Relaxed structures: YTaO4

In YTaO4, every Y atom was replaced by Al, Sc, La or Lu. Each began in the structure of YTaO4, and the atoms and the lattice relaxed within its symmetry.

LaTaO4 (I-4m2), unstable to distortion according to a learned potential, relaxed in PBE (VASP):
{"group": "I-4m2", "cell": {"a": 4.051, "c": 12.037}, "sites": [["La", "2c", 0, 0.5, 0.25], ["O", "4e", 0, 0, 0.1653], ["O", "4f", 0, 0.5, 0.0186], ["Ta", "2a", 0, 0, 0]]}
